Cubic HfFeCoGa from first principles

The starting structure is a calculated one from the Open Quantum Materials Database.

Our DFT code relaxed the cell in r2SCAN, with our DFT code's soft PAW datasets, plane waves to 500 eV, Gaussian smearing of 0.1 eV. That geometry also served for RPA@r2SCAN (VASP). A copy was also relaxed with the hybrid HSE06 (our DFT code) and PBEsol (VASP).

Computing times, on virtual CPUs of a shared AMD EPYC server
Method | k-points | One run
r2SCAN (our DFT code) | 11×11×11 | 39 s on 1 CPU
r2SCAN (VASP) | 11×11×11 | not given
PBEsol (VASP) | 11×11×11 | not given
mBEEF (VASP) | 11×11×11 | not given
revTPSS (VASP) | 11×11×11 | not given
HSE06 (our DFT code) | 9×9×9 | 36 s on 4 CPUs
RPA@r2SCAN (VASP) | n/a | not given
PBEsol+DMFT (w2dynamics) | 18×18×18 | not given
One run is the wall time to compute the 4-atom cell from scratch, at fixed geometry with those k-points, plus any analysis of its bands, orbitals and charges, which differs between methods. The RPA's time for a cell covers about twenty starts of its program, on the primitive cell and several k-meshes, which count as one run. DMFT's k-points and times are for primitive cells, which can have fewer atoms, and one run covers its bands and all the iterations of its loop.

The properties listed below are for a state with no moment on Co or Fe. The RPA's numerical error is about 5 meV per atom in a crystal with a clear gap and 15 in one without, or at times three times that, so it doesn't resolve smaller differences. Its formation energies count from magnetic elements whose own energies can be 0.1 to 0.2 eV per atom off. The Fermi velocity is from interpolated bands, which at times puts it 10 to 20% too low. The density of states is a broadened average over interpolated bands, and can be 20% or more from the value at the Fermi level itself.

Property | r2SCAN | HSE06 | PBEsol | RPA@r2SCAN
Band gap (eV) | 0.05 | 0.93 | 0.00 | n/a
Formation energy (eV/atom) | −0.270 | −0.127 | −0.469 | −0.388
Volume per atom (Å³) | 13.22 | 13.24 | 12.98 | n/a
Bulk modulus (GPa) | n/a | 198 | 202 | n/a
Density of states at E_F (states/eV per atom) | n/a | n/a | 0.20 | n/a
Shear modulus (GPa) | n/a | 138 | 109 | n/a
Debye temperature from elasticity (K) | n/a | 484 | 432 | n/a
Highest phonon at Γ (cm⁻¹) | 260 | 275 | 250 | n/a
Mean Fermi velocity (10⁵ m/s) | n/a | n/a | 2.5 | n/a

The r2SCAN gap is so narrow that the bands may be crossed or inverted. Dynamical mean-field theory (PBEsol+DMFT in w2dynamics; U = 7.3 eV and J = 0.88 eV on Co d; U = 6.6 eV and J = 0.82 eV on Fe d) describes the paramagnet at 600 K. Such results depend on U and J. The paramagnet is a Fermi liquid. It has a mass enhancement of 1.5 and no large unscreened d moment.

At 0 K, r2SCAN finds no imaginary vibration at the zone centre.

The crystal is cubic (F-43m). Its primitive cell in fractional coordinates:
a, b, c = 4.213, 4.213, 4.213 Å; α, β, γ = 60°, 60°, 60°
Fe 0.75 0.75 0.75
Co 0.25 0.25 0.25
Ga 0.5 0.5 0.5
Hf 0 0 0